Orthorhombic LaIrAl2 from first principles

The starting structure is a calculated one from the Alexandria database (agm002133480).

How was it computed?
r2SCAN: meta-GGA DFT (VASP), gave the structure
PBEsol: plane-wave DFT (VASP), relaxed for itself
MACE-MPA-0: machine-learned potential, relaxed for itself

Computing times, on virtual CPUs of a shared Intel Xeon server
Method | k-points | One run
r2SCAN (VASP) | 10×10×6 | 2.5 min on 8 CPUs
PBEsol (VASP) | 10×10×6 | 3.6 min on 2 CPUs
MACE-MPA-0 | n/a | under 1 s on 1 CPU
One run is the wall time to compute the 8-atom cell from scratch, at fixed geometry with those k-points, plus any analysis of its bands, orbitals and charges, which differs between methods.

The density of states is a broadened average over interpolated bands, and can be 20% or more from the value at the Fermi level itself.

Where are the atoms?
The crystal is orthorhombic, Cmcm (No. 63), with a = 4.234 Å, b = 10.818 Å, c = 7.303 Å. Its sites are Al 8f (0, 0.6730, 0.059); La 4c (0, 0.0550, 3/4); Ir 4c (0, 0.2147, 1/4).

What does the calculation predict?
Property | Method and value
Formation energy (eV/atom) | r2SCAN gives −0.897, PBEsol gives −0.784, MACE-MPA-0 gives −0.799
Volume per atom (Å³) | r2SCAN gives 20.91, PBEsol gives 20.14, MACE-MPA-0 gives 20.81
Bulk modulus (GPa) | MACE-MPA-0 gives 76
Density of states at E_F (states/eV per atom) | r2SCAN gives 0.67, PBEsol gives 0.61

It has no band gap in r2SCAN, and the states at the Fermi level are mainly La d, Ir d and Ir p. r2SCAN in the program GPAW has no result, as it didn't converge within the allowed steps. PBEsol in the program GPAW has no result, as it didn't converge within the allowed steps.

What is known of its stability?
At 0 K, MACE-MPA-0 finds no imaginary vibration in a supercell of 64 atoms.